Trigonal AlP2N3 from first principles

AlP2N3 was modelled from AlB2N3 (P-3m1; itself made from BN by substitution) by replacing B by P.

Method
We optimised the atoms and lattice with plane-wave r2SCAN+D3(BJ) in VASP, keeping the symmetry. For comparison we relaxed it with rev-vdW-DF2 (Quantum ESPRESSO) and LDA (GPAW).

Computing times, on virtual CPUs of a shared Intel Xeon server
Method | k-points | One run
r2SCAN+D3(BJ) (VASP) | 13×13×2 | not given
r2SCAN+D3(BJ) (GPAW) | 13×13×2 | 4.2 min on 8 CPUs
rev-vdW-DF2 (Quantum ESPRESSO) | 13×13×2 | not given
LDA (GPAW) | 13×13×2 | 2.7 min on 4 CPUs
r2SCAN+rVV10 (VASP) | 13×13×2 | not given
HSE06 (VASP) | 8×8×1 | not given
One run is the wall time to compute the 12-atom cell from scratch, at fixed geometry with those k-points, plus any analysis of its bands, orbitals and charges, which differs between methods.

The cell's proportions changed by 35% as it relaxed. A machine-learned potential finds that this structure, once disturbed, distorts and gains at least 293 meV per atom. The formation energy's elemental references include orthorhombic P. The density of states is a broadened average over interpolated bands, and can be 20% or more from the value at the Fermi level itself.

Structure
The crystal is trigonal (P-3m1). Its primitive cell in POSCAR format:
AlP2N3
1.0
3.0945 0 0
-1.5472 2.6799 0
0 0 17.3626
P N Al
4 6 2
Direct
0 0 0.0653
0 0 0.9347
0 0 0.1959
0 0 0.8041
0.6667 0.3333 0.9329
0.3333 0.6667 0.0671
0.6667 0.3333 0.2138
0.3333 0.6667 0.3951
0.6667 0.3333 0.6049
0.3333 0.6667 0.7862
0 0 0.3951
0 0 0.6049

Properties
Formation energy (eV/atom): r2SCAN+D3(BJ) gives −0.050, rev-vdW-DF2 gives −0.013, LDA gives −0.175
Volume per atom (Å³): r2SCAN+D3(BJ) gives 12.00, rev-vdW-DF2 gives 12.44, LDA gives 11.71
Density of states within 0.4 eV of E_F (states/eV per atom): r2SCAN+D3(BJ) gives 0.17, rev-vdW-DF2 gives 0.18, LDA gives 0.19

It has no band gap in r2SCAN+D3(BJ). In GPAW, r2SCAN+D3(BJ) gives a formation energy of 0.029 eV/atom.